Relaxed structures: FeAl2

In FeAl2, one Al atom in 18 was replaced by Zn, Ga or Sn. All runs used one cell of 27 atoms, in which the atoms and the lattice relaxed.

Zn substituting for Al in FeAl2 (I4/mmm), 1 in 18, relaxed in PBEsol (VASP):
{"group": "I4mm", "cell": {"a": 8.893, "c": 8.511}, "sites": [["Al", "2a", 0, 0, 0.6501], ["Al", "8c", 0.1627, 0.1627, 0.1503], ["Al", "8c", 0.1686, 0.1686, 0.8449], ["Al", "8d", 0, 0.3309, 0.3511], ["Al", "8d", 0, 0.3364, 0.6536], ["Fe", "2a", 0, 0, 0.9889], ["Fe", "8c", 0.1685, 0.1685, 0.5062], ["Fe", "8d", 0, 0.333, 0.9981], ["Zn", "2a", 0, 0, 0.3445]]}

Ga substituting for Al in FeAl2 (I4/mmm), 1 in 18, relaxed in PBEsol (VASP):
{"group": "I4mm", "cell": {"a": 8.926, "c": 8.454}, "sites": [["Al", "2a", 0, 0, 0.6505], ["Al", "8c", 0.1662, 0.1662, 0.8484], ["Al", "8c", 0.1671, 0.1671, 0.1547], ["Al", "8d", 0, 0.3315, 0.6517], ["Al", "8d", 0, 0.3359, 0.3466], ["Fe", "2a", 0, 0, 0.0008], ["Fe", "8c", 0.167, 0.167, 0.4982], ["Fe", "8d", 0, 0.3329, 0.0018], ["Ga", "2a", 0, 0, 0.3432]]}

Sn substituting for Al in FeAl2 (I4/mmm), 1 in 18, spin-polarized, relaxed in PBEsol (VASP):
{"group": "I4mm", "cell": {"a": 9.02, "c": 8.473}, "sites": [["Al", "2a", 0, 0, 0.6554], ["Al", "8c", 0.1653, 0.1653, 0.8496], ["Al", "8c", 0.1736, 0.1736, 0.1513], ["Al", "8d", 0, 0.3313, 0.652], ["Al", "8d", 0, 0.3383, 0.3461], ["Fe", "2a", 0, 0, 0.0054], ["Fe", "8c", 0.1676, 0.1676, 0.4997], ["Fe", "8d", 0, 0.333, 0.0023], ["Sn", "2a", 0, 0, 0.335]]}
